Computed properties of Mn3Pd4In (I4/mmm)

The starting structure is a calculated one from the Alexandria database (agm005966008).

How was it computed?
VASP relaxed the cell in PBEsol, with PBE PAW potentials (Mn_pv, Pd, In_d), a 500 eV cutoff, Gaussian smearing of 0.1 eV. A copy was also relaxed with the machine-learned potential PET-OMat-S.

Computing times, on virtual CPUs of a shared Intel Xeon server
Method | k-points | One run
PBEsol (VASP) | 9×9×9 | not given
r2SCAN (VASP) | 9×9×9 | not given
PET-OMat-S | n/a | under 1 s on 1 CPU
PBEsol+DMFT (w2dynamics) | 8×8×8 | 14 min on 8 CPUs
One run is the wall time to compute the 8-atom cell from scratch, at fixed geometry with those k-points, plus any analysis of its bands, orbitals and charges, which differs between methods. DMFT's k-points and times are for primitive cells, which can have fewer atoms, and one run covers its bands and all the iterations of its loop.

The formation energy's elemental references include antiferromagnetic fcc Mn. The anisotropy is the energy with the spins across an axis, as a mean over such directions, less that with them along it. Here that axis is the crystal's main axis of symmetry. It is the spin-orbit part alone, with no dipolar or shape energy, for a perfectly ordered crystal at 0 K, from the magnetic force theorem on a finer k-mesh than the one listed (in the first method, 16×16×16). In tests on 17 metals, PBEsol gave the measured sign for 16, but came within a factor of two for only 10. Bulk Mn3Pd4In was computed with parallel spins. At its relaxed geometry under PBEsol, one antiparallel start ends about 105 meV per magnetic atom lower, so the moment, gap and stability given are not the ground state's.

What does the calculation predict?
Formation energy (eV/atom): PBEsol gives −0.218, PET-OMat-S gives −0.311
Spin moment per atom (μB): PBEsol gives 1.62
Volume per atom (Å³): PBEsol gives 14.99, PET-OMat-S gives 15.78
Magnetocrystalline anisotropy (positive for an easy axis), in meV/atom: PBEsol gives −0.096

It has no band gap in PBEsol, and the states at the Fermi level are mainly Mn d and Pd d. r2SCAN in the program VASP disagrees on the formation energy, giving −0.525 eV/atom. LDA in the program Quantum ESPRESSO disagrees on the formation energy, giving −0.097 eV/atom. Dynamical mean-field theory (PBEsol+DMFT in w2dynamics; U = 6 eV and J = 0.76 eV on Mn d; U = 5.1 eV and J = 0.7 eV on Pd d) describes the paramagnet at 600 K. Such results depend on U and J. The paramagnet is a metal whose carriers scatter strongly off the large moments of Mn, so no mass enhancement is given. It has unscreened d moments of up to 4.0 μB.

What is known of its stability?
At 0 K, PET-OMat-S finds no imaginary vibration in a supercell of 32 atoms.

Where are the atoms?
data_Mn3Pd4In
_symmetry_space_group_name_H-M 'I4/mmm'
_symmetry_Int_Tables_number 139
_cell_length_a 4.12
_cell_length_b 4.12
_cell_length_c 14.135
_cell_angle_alpha 90
_cell_angle_beta 90
_cell_angle_gamma 90
loop_
_atom_site_label
_atom_site_fract_x
_atom_site_fract_y
_atom_site_fract_z
Mn1 0 0 0
Mn2 0 0 0.2507
Pd1 0 0.5 0.13
In1 0 0 0.5